Relaxed structures: NaPS3

In NaPS3, one S atom in 24 (site 3 of 5) was replaced by O or As. All runs used one cell of 40 atoms, in which the atoms and the lattice relaxed.

NaPS3 (P21/m), relaxed in HSE06:
{"group": "P2_1/m", "cell": {"a": 6.886, "b": 8.039, "c": 9.134, "beta": 92.2}, "sites": [["Na", "4f", 0.1818, 0.5154, 0.3006], ["P", "2e", 0.1679, 0.25, 0.935], ["P", "2e", 0.2923, 0.25, 0.6358], ["S", "2e", 0.0582, 0.25, 0.4991], ["S", "2e", 0.1192, 0.75, 0.0612], ["S", "2e", 0.3213, 0.25, 0.1208], ["S", "2e", 0.4548, 0.75, 0.459], ["S", "4f", 0.2687, 0.0582, 0.7929]]}

NaPS3 (P21/m), relaxed in PBEsol:
{"group": "P2_1/m", "cell": {"a": 6.622, "b": 7.72, "c": 8.984, "beta": 90.88}, "sites": [["Na", "4f", 0.2033, 0.5176, 0.7074], ["P", "2e", 0.1719, 0.25, 0.072], ["P", "2e", 0.2911, 0.25, 0.3844], ["S", "2e", 0.0503, 0.25, 0.5162], ["S", "2e", 0.1276, 0.75, 0.9563], ["S", "2e", 0.3494, 0.25, 0.8976], ["S", "2e", 0.4395, 0.75, 0.5145], ["S", "4f", 0.2645, 0.0471, 0.2243]]}

NaPS3 (P21/m), relaxed in r2SCAN:
{"group": "P2_1/m", "cell": {"a": 6.739, "b": 7.881, "c": 9.079, "beta": 90.84}, "sites": [["Na", "4f", 0.1928, 0.5162, 0.2994], ["P", "2e", 0.1669, 0.25, 0.9306], ["P", "2e", 0.2891, 0.25, 0.6242], ["S", "2e", 0.0503, 0.25, 0.491], ["S", "2e", 0.1266, 0.75, 0.0562], ["S", "2e", 0.3308, 0.25, 0.1112], ["S", "2e", 0.4514, 0.75, 0.4749], ["S", "4f", 0.2658, 0.0526, 0.7829]]}

NaPS3 (P21/m), relaxed in r2SCAN+D3(BJ):
{"group": "P2_1/m", "cell": {"a": 6.61, "b": 7.678, "c": 8.963, "beta": 90.52}, "sites": [["Na", "4f", 0.2073, 0.5162, 0.2993], ["P", "2e", 0.1671, 0.25, 0.9279], ["P", "2e", 0.282, 0.25, 0.6163], ["S", "2e", 0.0386, 0.25, 0.4839], ["S", "2e", 0.1316, 0.75, 0.0522], ["S", "2e", 0.3415, 0.25, 0.1062], ["S", "2e", 0.4551, 0.75, 0.4875], ["S", "4f", 0.2626, 0.0472, 0.7768]]}

O substituting for S (site 3 of 5) in NaPS3 (P21/m), 1 in 24, relaxed in HSE06:
40
Lattice="-6.8915 7.9708 0.1374 -6.8915 -7.9708 0.1374 -7.1147 0 9.1456" pbc="T T T"
P -7.904 -5.978 0.626
S -5.93 -5.978 0.672
S -6.14 1.993 0.701
P -8.117 1.993 0.774
S -4.681 -1.97 1.194
S -11.573 -2.016 1.332
S -1.835 0.452 1.722
S -8.726 -4.437 1.859
S -8.823 0.454 2.103
S -8.823 3.531 2.103
Na -5.763 0.099 2.839
Na -5.763 3.886 2.839
Na -12.535 0.131 2.972
Na -12.535 3.855 2.972
P -8.969 -5.978 3.297
P -8.978 1.993 3.55
S -10.736 -5.978 4.18
S -10.722 1.993 4.487
S -6.62 -2.043 4.579
S -13.512 -1.942 4.716
S -14.315 1.993 4.706
S -7.401 1.993 4.774
S -10.155 -1.898 5.051
S -10.155 5.884 5.051
P -11.927 -1.939 5.924
P -11.927 5.925 5.924
Na -8.345 -3.832 6.402
Na -15.237 -0.153 6.54
Na -8.672 0.163 6.734
Na -8.672 3.823 6.734
S -12.077 -3.493 7.35
S -12.141 -0.403 7.375
S -12.141 4.389 7.375
S -18.968 -0.493 7.488
S -16.246 1.993 8.242
O -8.751 1.993 8.272
S -14.803 -2.011 8.738
P -12.822 -1.984 8.667
S -14.803 5.996 8.738
P -12.822 5.969 8.667

O substituting for S (site 3 of 5) in NaPS3 (P21/m), 1 in 24, relaxed in PBEsol:
40
Lattice="-6.6925 7.7498 0.2647 -6.6925 -7.7498 0.2647 -7.0815 0 9.0996" pbc="T T T"
P -7.554 -5.812 0.733
S -5.568 -5.812 0.749
S -5.89 1.937 0.714
P -7.871 1.937 0.87
S -4.48 -1.88 1.295
S -11.172 -1.994 1.56
S -1.658 0.378 1.721
S -8.351 -4.253 1.986
S -8.515 0.381 2.232
S -8.515 3.494 2.232
Na -5.524 0.091 2.954
Na -5.524 3.784 2.954
Na -12.071 0.082 3.232
Na -12.071 3.793 3.232
P -8.538 -5.812 3.43
P -8.571 1.937 3.685
S -10.284 -5.812 4.389
S -6.855 -1.952 4.542
S -10.266 1.937 4.735
S -13.547 -1.923 4.807
S -6.947 1.937 4.854
S -10.199 -1.875 5.041
S -13.677 1.937 4.966
S -10.199 5.749 5.041
P -11.944 -1.899 5.999
P -11.944 5.774 5.999
Na -8.387 -3.784 6.364
Na -15.08 -0.091 6.629
Na -8.546 0.131 6.672
Na -8.546 3.744 6.672
S -12.078 -0.321 7.433
S -12.078 4.196 7.433
S -12.032 -3.452 7.451
S -12.032 7.327 7.451
O -8.602 1.937 8.21
S -16.073 1.937 8.349
P -12.696 -1.896 8.783
P -12.696 5.771 8.783
S -14.683 -1.912 8.936
S -14.683 5.787 8.936

O substituting for S (site 3 of 5) in NaPS3 (P21/m), 1 in 24, relaxed in r2SCAN:
40
Lattice="-6.7519 7.842 0.1088 -6.7519 -7.842 0.1088 -6.9348 0 9.0403" pbc="T T T"
P -7.718 -5.881 0.611
S -5.74 -5.881 0.609
S -5.961 1.96 0.649
P -7.939 1.96 0.766
S -4.527 -1.933 1.116
S -11.279 -1.988 1.225
S -1.763 0.409 1.762
S -8.515 -4.33 1.871
S -8.618 0.411 2.125
S -8.618 3.51 2.125
Na -5.576 0.101 2.806
Na -5.576 3.82 2.806
Na -12.181 0.129 2.904
Na -12.181 3.792 2.904
P -8.726 -5.881 3.317
P -8.731 1.96 3.581
S -10.484 -5.881 4.232
S -6.566 -2.015 4.454
S -13.318 -1.906 4.563
S -10.464 1.96 4.553
S -13.916 1.96 4.675
S -9.954 -1.875 4.821
S -7.14 1.96 4.782
S -9.954 5.796 4.821
P -11.71 -1.906 5.735
P -11.71 5.827 5.735
Na -8.23 -3.777 6.303
Na -14.982 -0.144 6.412
Na -8.584 0.16 6.651
Na -8.584 3.761 6.651
S -11.822 -3.467 7.172
S -11.877 -0.353 7.196
S -11.877 4.274 7.196
S -11.822 7.388 7.172
S -15.941 1.96 8.163
O -8.566 1.96 8.196
P -12.538 -1.945 8.515
P -12.538 5.866 8.515
S -14.521 -1.964 8.627
S -14.521 5.885 8.627

O substituting for S (site 3 of 5) in NaPS3 (P21/m), 1 in 24, relaxed in r2SCAN+D3(BJ):
40
Lattice="-6.6212 7.6446 0.0621 -6.6212 -7.6446 0.0621 -6.7406 0 8.9005" pbc="T T T"
S -5.628 -5.733 0.52
P -7.607 -5.733 0.576
S -5.772 1.911 0.565
P -7.75 1.911 0.724
S -4.373 -1.903 1.026
S -10.994 -1.919 1.088
S -1.738 0.359 1.797
S -8.36 -4.182 1.859
S -8.398 0.361 2.086
S -8.398 3.462 2.086
Na -5.362 0.101 2.729
Na -5.362 3.721 2.729
Na -11.878 0.135 2.779
Na -11.878 3.687 2.779
P -8.532 -5.733 3.304
P -8.513 1.911 3.538
S -10.272 -5.733 4.252
S -6.453 -1.956 4.319
S -13.074 -1.866 4.381
S -10.255 1.911 4.494
S -9.716 -1.841 4.603
S -13.576 1.911 4.585
S -9.716 5.663 4.603
S -6.943 1.911 4.754
P -11.461 -1.869 5.534
P -11.461 5.691 5.534
Na -8.092 -3.676 6.194
Na -14.713 -0.147 6.256
Na -8.455 0.145 6.537
Na -8.455 3.677 6.537
S -11.553 -3.433 6.964
S -11.601 -0.315 6.995
S -11.601 4.137 6.995
S -11.553 7.255 6.964
S -15.6 1.911 8.012
O -8.43 1.911 8.089
P -12.233 -1.91 8.318
P -12.233 5.732 8.318
S -14.214 -1.918 8.473
S -14.214 5.74 8.473

As substituting for S (site 3 of 5) in NaPS3 (P21/m), 1 in 24, spin-polarized, relaxed in HSE06:
40
Lattice="-6.8938 8.1739 0.1378 -6.8938 -8.1739 0.1378 -7.1204 0 9.2486" pbc="T T T"
S -6.077 -6.13 0.712
S -6.08 2.043 0.705
P -8.063 -6.13 0.76
P -8.059 2.043 0.769
S -4.706 -2.027 1.22
S -11.6 -2.06 1.358
S -1.928 0.507 1.941
S -8.822 -4.594 2.079
S -8.777 0.5 2.077
S -8.777 3.587 2.077
Na -5.714 -4.209 2.842
Na -5.697 0.128 2.879
Na -5.697 3.959 2.879
Na -12.608 0.122 2.98
P -9.001 -6.13 3.517
P -8.988 2.043 3.514
S -10.754 -6.13 4.43
S -10.766 2.043 4.375
S -6.62 -2.071 4.676
S -13.513 -2.016 4.814
S -7.424 2.043 4.758
S -14.293 2.043 4.859
S -10.184 -2.122 5.118
S -10.184 6.209 5.118
P -11.929 -2.053 6.039
P -11.929 6.14 6.039
Na -8.283 -0.355 6.446
Na -15.177 -3.732 6.584
Na -15.192 -0.065 6.678
Na -15.192 4.152 6.678
S -12.158 -3.577 7.487
S -12.076 -0.496 7.464
S -12.076 4.583 7.464
S -12.158 7.664 7.487
As -9.242 2.043 7.898
S -16.204 2.043 8.341
P -12.843 -2.006 8.788
P -12.843 6.093 8.788
S -14.817 -1.95 8.854
S -14.817 6.037 8.854

As substituting for S (site 3 of 5) in NaPS3 (P21/m), 1 in 24, spin-polarized, relaxed in PBEsol:
40
Lattice="-6.6324 7.9276 -0.0144 -6.6324 -7.9276 -0.0144 -6.6523 0 8.8484" pbc="T T T"
S -5.804 -5.946 0.391
S -5.713 1.982 0.401
P -7.803 -5.946 0.541
P -7.696 1.982 0.65
S -4.305 -2.016 0.969
S -10.938 -1.948 0.954
S -8.466 -4.386 1.937
S -8.285 0.414 2.015
S -1.834 0.422 1.952
S -8.285 3.55 2.015
Na -12.001 0.147 2.569
Na -5.209 0.119 2.612
Na -12.001 3.817 2.569
Na -5.209 3.844 2.612
P -8.6 -5.946 3.368
P -8.541 1.982 3.44
S -12.991 -1.979 4.247
S -10.369 1.982 4.228
S -10.354 -5.946 4.318
S -6.358 -1.985 4.261
S -9.629 -2.088 4.506
S -13.6 1.982 4.523
S -9.629 6.052 4.506
S -7.03 1.982 4.755
P -11.383 -2.019 5.441
P -11.383 5.983 5.441
Na -14.598 -3.561 6.148
Na -7.973 -3.887 6.247
Na -7.966 -0.403 6.163
Na -14.605 -0.076 6.233
S -11.579 -3.572 6.886
S -11.486 -0.439 6.864
S -11.486 4.403 6.864
S -11.579 7.535 6.886
As -8.954 1.982 7.532
S -15.551 1.982 7.933
P -12.14 -1.977 8.239
P -12.14 5.94 8.239
S -14.118 -1.9 8.475
S -14.118 5.864 8.475

As substituting for S (site 3 of 5) in NaPS3 (P21/m), 1 in 24, spin-polarized, relaxed in r2SCAN:
40
Lattice="-6.7533 8.0137 0.0685 -6.7533 -8.0137 0.0685 -6.8848 0 9.1233" pbc="T T T"
S -5.905 -6.01 0.601
S -5.867 2.003 0.601
P -7.893 -6.01 0.711
P -7.849 2.003 0.721
S -4.54 -1.997 1.081
S -11.293 -2.01 1.15
S -8.611 -7.56 2.077
S -8.611 -4.461 2.077
S -8.528 0.446 2.06
S -8.528 3.561 2.06
Na -12.266 0.122 2.829
Na -5.45 0.127 2.805
Na -12.266 3.885 2.829
Na -5.45 3.88 2.805
P -8.755 -6.01 3.518
P -8.739 2.003 3.497
S -10.524 2.003 4.35
S -10.498 -6.01 4.461
S -6.506 -2.02 4.505
S -13.259 -1.987 4.574
S -7.177 2.003 4.745
S -9.921 -2.063 4.848
S -13.888 2.003 4.761
S -9.921 6.07 4.848
P -11.665 -2.012 5.783
P -11.665 6.019 5.783
Na -8.109 -0.333 6.324
Na -8.146 -3.923 6.422
Na -14.862 -3.674 6.393
Na -14.9 -0.083 6.49
S -11.856 -3.555 7.232
S -11.808 -0.447 7.213
S -11.808 4.453 7.213
S -11.856 7.562 7.232
As -9.067 2.003 7.853
S -15.824 2.003 8.21
P -12.516 -1.98 8.572
P -12.516 5.986 8.572
S -14.491 -1.94 8.7
S -14.491 5.947 8.7

As substituting for S (site 3 of 5) in NaPS3 (P21/m), 1 in 24, spin-polarized, relaxed in r2SCAN+D3(BJ):
40
Lattice="-6.6206 7.7921 0.0193 -6.6206 -7.7921 0.0193 -6.6848 0 8.9672" pbc="T T T"
S -5.744 -5.844 0.51
S -5.715 1.948 0.502
P -7.729 -5.844 0.67
P -7.695 1.948 0.684
S -10.984 -1.956 0.996
S -4.364 -1.94 0.976
S -8.409 -7.395 2.049
S -8.409 -4.293 2.049
S -8.326 0.389 2.038
S -8.326 3.507 2.038
Na -11.919 0.119 2.694
Na -5.235 0.125 2.716
Na -11.919 3.777 2.694
Na -5.235 3.771 2.716
P -8.536 -5.844 3.485
P -8.521 1.948 3.471
S -6.398 -1.959 4.34
S -10.305 1.948 4.326
S -10.276 -5.844 4.435
S -13.018 -1.937 4.36
S -9.687 -1.995 4.608
S -9.687 5.891 4.608
S -13.542 1.948 4.674
S -6.963 1.948 4.712
P -11.424 -1.954 5.556
P -11.424 5.85 5.556
Na -14.593 -3.567 6.225
Na -7.972 -0.329 6.206
Na -8.041 -3.807 6.305
Na -14.662 -0.089 6.324
S -11.58 -3.5 7.003
S -11.555 -0.387 6.981
S -11.555 4.283 6.981
S -11.58 7.396 7.003
As -8.911 1.948 7.755
S -15.532 1.948 8.063
P -12.201 -1.926 8.356
P -12.201 5.822 8.356
S -14.173 -1.896 8.547
S -14.173 5.793 8.547
